Crystal record: K2BaMgP2O8 (P-3m1)

This crystal was derived from Na2BaMgP2O8 (P-3m1) by replacing Na by K.

Structure relaxed by PBEsol in the program VASP. Also run on that structure: the hybrid HSE06@PBE (GPAW). Relaxed separately: the machine-learned potential SevenNet-0+D3(BJ).

Computing times, on virtual CPUs of a shared Intel Xeon server
Method | k-points | One run
PBEsol (VASP) | 6×6×4 | not given
TPSS (VASP) | 6×6×4 | not given
HSE06@PBE (GPAW) | 3×3×2 | 2 min on 4 CPUs
SevenNet-0+D3(BJ) | n/a | under 1 s on 1 CPU
One run is the wall time to compute the 14-atom cell from scratch, at fixed geometry with those k-points, plus any analysis of its bands, orbitals and charges, which differs between methods.

The formation energy's elemental references include orthorhombic P.

Property | Method and value
Band gap (eV) | PBEsol gives 5.41, HSE06@PBE gives 7.34
Formation energy (eV/atom) | PBEsol gives −2.681, SevenNet-0+D3(BJ) gives −2.710
Volume per atom (Å³) | PBEsol gives 13.07, SevenNet-0+D3(BJ) gives 13.26
Mean static permittivity | PBEsol gives 14.6
Bulk modulus (GPa) | PBEsol gives 82, SevenNet-0+D3(BJ) gives 81
Harmonic-mean electron mass (m_e) | PBEsol gives 0.452
Harmonic-mean hole mass (m_e) | PBEsol gives 2.41
Mean electronic permittivity | PBEsol gives 2.93
Shear modulus (GPa) | PBEsol gives 49, SevenNet-0+D3(BJ) gives 45

In PBEsol the gap is indirect; the valence edge is mainly O p.

At 0 K, PBEsol finds no imaginary vibration at the zone centre.

The crystal is trigonal (P-3m1). Its primitive cell in POSCAR format:
K2BaMgP2O8
1.0
5.4188 0 0
-2.7094 4.6928 0
0 0 7.1955
O K Mg P Ba
8 2 1 2 1
Direct
0.3333 0.6667 0.5329
0.6667 0.3333 0.4671
0.8228 0.6456 0.1795
0.8228 0.1772 0.1795
0.3544 0.1772 0.1795
0.1772 0.3544 0.8205
0.1772 0.8228 0.8205
0.6456 0.8228 0.8205
0.3333 0.6667 0.1746
0.6667 0.3333 0.8254
0 0 0
0.3333 0.6667 0.7456
0.6667 0.3333 0.2544
0 0 0.5